Crystal record: Mg4La3Ag4 (Immm)

The starting structure is a calculated one from the Alexandria database (agm005700983).

Structure relaxed by PBEsol in the program VASP. Also run on that structure: r2SCAN (VASP). Relaxed separately: the machine-learned potential PET-OMat-S.

Computing times, on virtual CPUs of a shared Intel Xeon server
Method | k-points | One run
PBEsol (VASP) | 7×7×7 | 2.1 min on 16 CPUs
r2SCAN (VASP) | 7×7×7 | 5.1 min on 8 CPUs
TASK (VASP) | 7×7×7 | 11 min on 8 CPUs
PET-OMat-S | n/a | under 1 s on 1 CPU
One run is the wall time to compute the 11-atom cell from scratch, at fixed geometry with those k-points, plus any analysis of its bands, orbitals and charges, which differs between methods.

The density of states is a broadened average over interpolated bands, and can be 20% or more from the value at the Fermi level itself.

The crystal is orthorhombic (Immm). Its primitive cell in JSON:
{"lattice_angstrom": [[-4.4175, 0.0, 0.0], [0.0, 8.0397, 0.0], [2.2087, -4.0198, -7.4824]], "species": ["Mg", "Mg", "Mg", "Mg", "Ag", "Ag", "Ag", "Ag", "La", "La", "La"], "fractional": [[0.6757, 0.9835, 0.3514], [0.3243, 0.0165, 0.6486], [0.6757, 0.3679, 0.3514], [0.3243, 0.6321, 0.6486], [0.5, 0.6889, 0.0], [0.5, 0.3111, 0.0], [0.7772, 0.7772, 0.5543], [0.2228, 0.2228, 0.4457], [0.0, 0.0, 0.0], [0.1177, 0.6177, 0.2354], [0.8823, 0.3823, 0.7646]]}

At 0 K, PET-OMat-S finds no imaginary vibration in a supercell of 22 atoms.

Property | Method and value
Formation energy (eV/atom) | PBEsol gives −0.228, PET-OMat-S gives −0.257
Volume per atom (Å³) | PBEsol gives 24.16, PET-OMat-S gives 25.32
Bulk modulus (GPa) | PET-OMat-S gives 47
Density of states within 0.4 eV of E_F (states/eV per atom) | PBEsol gives 0.87, r2SCAN gives 0.80

It has no band gap in PBEsol, and the states at the Fermi level are mainly La d and Ag p.